LiNbOsSi (F-43m)

The starting structure is a calculated one from the Open Quantum Materials Database.

The geometry is from r2SCAN (VASP, 520 eV cutoff) under symmetry constraints. Single-point runs followed with the hybrid HSE06 (VASP).

Computing times, on virtual CPUs of a shared Intel Xeon server
Method | k-points | One run
r2SCAN (VASP) | 8×8×8 | not given
mBEEF (VASP) | 8×8×8 | not given
MS2 (GPAW) | 8×8×8 | 42 s on 2 CPUs
M11 (VASP) | 5×5×5 | not given
HSE06 (VASP) | 5×5×5 | not given
RPA@r2SCAN (VASP) | n/a | not given
PBEsol+DMFT (w2dynamics) | 18×18×18 | not given
One run is the wall time to compute the 4-atom cell from scratch, at fixed geometry with those k-points, plus any analysis of its bands, orbitals and charges, which differs between methods. The RPA's time for a cell covers about twenty starts of its program, on the primitive cell and several k-meshes, which count as one run. DMFT's k-points and times are for primitive cells, which can have fewer atoms, and one run covers its bands and all the iterations of its loop.

Spin-orbit coupling is left out of the gap, though the crystal holds Os. A mobility here is the drift mobility that phonons alone allow, with no impurities, defects or alloy disorder; a Hall mobility can be 0.6 to 2 times that. It is from the Boltzmann equation at the r2SCAN geometry, with bands fitted to a separate HSE06 run and spin–orbit coupling added. The phonons and couplings are PBEsol's, as the program for them takes no meta-GGA. The phonons are adjusted to match the speeds of sound and zone-centre vibrations of r2SCAN (VASP), and PBEsol's permittivity is lowered by a rule tuned to measured ones. In tests with r2SCAN the mobility was 0.7 to 1.2 times the highest measured one for the purest crystals (Si, Ge, GaAs and InP). Across 33 crystals this ratio was typically 1.3, as it was with PBEsol, and between 0.8 and 5 in four cases out of five. A change of under about 10% can be numerical.

data_LiNbOsSi
_symmetry_space_group_name_H-M 'F-43m'
_symmetry_Int_Tables_number 216
_cell_length_a 6.046
_cell_length_b 6.046
_cell_length_c 6.046
_cell_angle_alpha 90
_cell_angle_beta 90
_cell_angle_gamma 90
loop_
_atom_site_label
_atom_site_fract_x
_atom_site_fract_y
_atom_site_fract_z
Li1 0 0 0
Si1 0.25 0.25 0.75
Nb1 0.25 0.25 0.25
Os1 0 0 0.5

Method | Band gap (eV) | Formation energy (eV/atom) | Volume per atom (Å³) | Electron mobility at 300 K (mean over directions), in cm²/(V s)
r2SCAN | 0.38 | −0.565 | 13.81 | 507
HSE06 | 0.81 | n/a | n/a | n/a

In r2SCAN the gap is indirect; the valence edge is mainly Os d and Nb d; the conduction edge is mainly Nb d. M11 typically makes a semiconductor's gap 4.2 eV too wide. The hybrid M11 in the program VASP disagrees on the band gap, giving 5.12 eV. LDA in the program GPAW disagrees on the band gap, giving 0.06 eV. Dynamical mean-field theory (PBEsol+DMFT in w2dynamics; U = 3 eV and J = 0.48 eV on Nb d) describes the paramagnet at 600 K. Such results depend on U and J, and a gap is typically 0.6 eV off. The paramagnet is an insulator, whose states are 35% Nb d just below the gap and 76% just above. It has a gap of about 0.2 eV and no large unscreened d moment.

At 0 K, r2SCAN finds no imaginary vibration at the zone centre, though the machine-learned potential SevenNet-l3i5+D3(BJ) finds a vibration that is very soft or unstable. The RPA's numerical error is about 5 meV per atom in a crystal with a clear gap and 15 in one without, or at times three times that, so it doesn't resolve smaller differences. In RPA@r2SCAN (VASP), at the r2SCAN geometry, this crystal's formation energy from the elements is −0.457 eV/atom.